Cubic PtRu7 from first principles

This crystal was built from PtPd7 (Fm-3m) by replacing Pd by Ru.

We optimised the atoms and lattice with plane-wave PBEsol in Quantum ESPRESSO, keeping the symmetry. For comparison we relaxed it with the hybrid HSE06 (VASP), the machine-learned potential MACE-MPA-0 and BEEF-vdW (VASP).

Computing times, on virtual CPUs of a shared Intel Xeon server
Method | k-points | One run
PBEsol (Quantum ESPRESSO) | 8×8×8 | 2.4 min on 4 CPUs
BEEF-vdW (VASP) | 8×8×8 | not given
r2SCAN (VASP) | 8×8×8 | not given
HSE06 (VASP) | 6×6×6 | not given
RPA@r2SCAN (VASP) | n/a | not given
MACE-MPA-0 | n/a | under 1 s on 1 CPU
One run is the wall time to compute the 8-atom cell from scratch, at fixed geometry with those k-points, plus any analysis of its bands, orbitals and charges, which differs between methods. HSE06 (VASP) takes its exact exchange from every second k-point along each axis. The RPA's time for a cell covers about twenty starts of its program, on the primitive cell and several k-meshes, which count as one run.

HSE06 tends to make a metal's bands too wide and its moments too large, so a GGA is often nearer to measurement. BEEF-vdW is a GGA with nonlocal correlation for dispersion forces, fitted with surface chemistry in mind. The density of states is a broadened average over interpolated bands, and can be 20% or more from the value at the Fermi level itself.

data_PtRu7
_symmetry_space_group_name_H-M 'Fm-3m'
_symmetry_Int_Tables_number 225
_cell_length_a 7.563
_cell_length_b 7.563
_cell_length_c 7.563
_cell_angle_alpha 90
_cell_angle_beta 90
_cell_angle_gamma 90
loop_
_atom_site_label
_atom_site_fract_x
_atom_site_fract_y
_atom_site_fract_z
Ru1 0 0 0
Ru2 0 0.25 0.25
Pt1 0 0 0.5

Property | PBEsol | HSE06 | MACE-MPA-0 | BEEF-vdW
Formation energy (eV/atom) | 0.084 | 0.098 | 0.104 | 0.085
Volume per atom (Å³) | 13.52 | 13.47 | 14.14 | 14.16
Bulk modulus (GPa) | 340 | n/a | 325 | 286
Density of states at E_F (states/eV per atom) | 0.88 | 0.59 | n/a | 0.99
Shear modulus (GPa) | 227 | n/a | 203 | 195
Debye temperature from elasticity (K) | 560 | n/a | 534 | 523

It has no band gap in PBEsol, and the states at the Fermi level are mainly Ru d. It has none in HSE06 either. The tight-binding model GFN1-xTB disagrees on the bulk modulus, giving 195 GPa. The hybrid HSE12 in the program VASP has no result, as it failed a test of convergence.

At 0 K, MACE-MPA-0 finds no imaginary vibration in a supercell of 64 atoms. In PBEsol it is unstable against its elements. The RPA's numerical error is about 5 meV per atom in a crystal with a clear gap and 15 in one without, or at times three times that, so it doesn't resolve smaller differences. In RPA@r2SCAN (VASP), at the PBEsol geometry and so with some strain energy, this crystal's formation energy from the elements is 0.047 eV/atom.